Relaxed structures: Ti5InGa2

One point defect at a time was put into Ti5InGa2: In-on-Ti antisite (14-fold site); Ti-on-Ga antisite; In vacancy. The perfect cell has 32 atoms. Its lattice was held, and the atoms relaxed.

A neutral In-on-Ti antisite (14-fold site) in Ti5InGa2 (I4/mcm), 32-atom cell, relaxed in r2SCAN:
{"group": "P4/m", "cell": {"a": 6.913, "c": 11.533}, "sites": [["Ga", "4j", 0.1464, 0.625, 0], ["Ga", "4k", 0.1411, 0.3582, 0.5], ["In", "1a", 0, 0, 0], ["In", "2g", 0, 0, 0.2569], ["In", "2h", 0.5, 0.5, 0.2489], ["Ti", "1b", 0, 0, 0.5], ["Ti", "1c", 0.5, 0.5, 0], ["Ti", "1d", 0.5, 0.5, 0.5], ["Ti", "8l", 0.1508, 0.3443, 0.1561], ["Ti", "8l", 0.1556, 0.6529, 0.348]]}

A neutral In-on-Ti antisite (14-fold site) in Ti5InGa2 (I4/mcm), 32-atom cell, relaxed in PBEsol:
{"group": "P4/m", "cell": {"a": 6.869, "c": 11.396}, "sites": [["Ga", "4j", 0.1477, 0.6258, 0], ["Ga", "4k", 0.1419, 0.3575, 0.5], ["In", "1a", 0, 0, 0], ["In", "2g", 0, 0, 0.2569], ["In", "2h", 0.5, 0.5, 0.249], ["Ti", "1b", 0, 0, 0.5], ["Ti", "1c", 0.5, 0.5, 0], ["Ti", "1d", 0.5, 0.5, 0.5], ["Ti", "8l", 0.1506, 0.3449, 0.1571], ["Ti", "8l", 0.1552, 0.6528, 0.3469]]}

A neutral Ti-on-Ga antisite in Ti5InGa2 (I4/mcm), 32-atom cell, relaxed in r2SCAN:
{"group": "Amm2", "cell": {"a": 11.533, "b": 9.776, "c": 9.776}, "sites": [["Ga", "2a", 0, 0, 0.3589], ["Ga", "2a", 0, 0, 0.6461], ["Ga", "2b", 0.5, 0, 0.1418], ["Ga", "4d", 0, 0.1395, 0.9999], ["Ga", "4e", 0.5, 0.1402, 0.4977], ["In", "8f", 0.2501, 0.2495, 0.2502], ["Ti", "2b", 0.5, 0, 0.8577], ["Ti", "4c", 0.1531, 0, 0.1517], ["Ti", "4c", 0.1581, 0, 0.8517], ["Ti", "4c", 0.3438, 0, 0.6474], ["Ti", "4c", 0.3443, 0, 0.3491], ["Ti", "4d", 0, 0.2494, 0.2507], ["Ti", "4e", 0.5, 0.2474, 0.7472], ["Ti", "8f", 0.1504, 0.1578, 0.5005], ["Ti", "8f", 0.3474, 0.1526, 0.0005]]}

A neutral Ti-on-Ga antisite in Ti5InGa2 (I4/mcm), 32-atom cell, relaxed in PBEsol:
{"group": "Amm2", "cell": {"a": 11.396, "b": 9.715, "c": 9.715}, "sites": [["Ga", "2a", 0, 0, 0.3579], ["Ga", "2a", 0, 0, 0.6463], ["Ga", "2b", 0.5, 0, 0.1429], ["Ga", "4d", 0, 0.14, 0.9999], ["Ga", "4e", 0.5, 0.1407, 0.4982], ["In", "8f", 0.2501, 0.2497, 0.2501], ["Ti", "2b", 0.5, 0, 0.8567], ["Ti", "4c", 0.1548, 0, 0.152], ["Ti", "4c", 0.1587, 0, 0.8509], ["Ti", "4c", 0.3426, 0, 0.6472], ["Ti", "4c", 0.3429, 0, 0.3496], ["Ti", "4d", 0, 0.2495, 0.2506], ["Ti", "4e", 0.5, 0.247, 0.7478], ["Ti", "8f", 0.1515, 0.1572, 0.5004], ["Ti", "8f", 0.3464, 0.1525, 0.0004]]}

A neutral In vacancy in Ti5InGa2 (I4/mcm), 32-atom cell, relaxed in r2SCAN:
{"group": "P422", "cell": {"a": 6.913, "c": 11.533}, "sites": [["Ga", "8p", 0.1395, 0.3464, 0.256], ["In", "1a", 0, 0, 0], ["In", "1c", 0.5, 0.5, 0], ["In", "1d", 0.5, 0.5, 0.5], ["Ti", "2g", 0, 0, 0.3551], ["Ti", "2h", 0.5, 0.5, 0.2501], ["Ti", "8p", 0.151, 0.3514, 0.9021], ["Ti", "8p", 0.1512, 0.3496, 0.5883]]}

A neutral In vacancy in Ti5InGa2 (I4/mcm), 32-atom cell, relaxed in PBEsol:
{"group": "P422", "cell": {"a": 6.869, "c": 11.396}, "sites": [["Ga", "8p", 0.1402, 0.346, 0.2557], ["In", "1a", 0, 0, 0], ["In", "1c", 0.5, 0.5, 0], ["In", "1d", 0.5, 0.5, 0.5], ["Ti", "2g", 0, 0, 0.3554], ["Ti", "2h", 0.5, 0.5, 0.25], ["Ti", "8p", 0.1509, 0.3492, 0.5874], ["Ti", "8p", 0.151, 0.352, 0.9032]]}
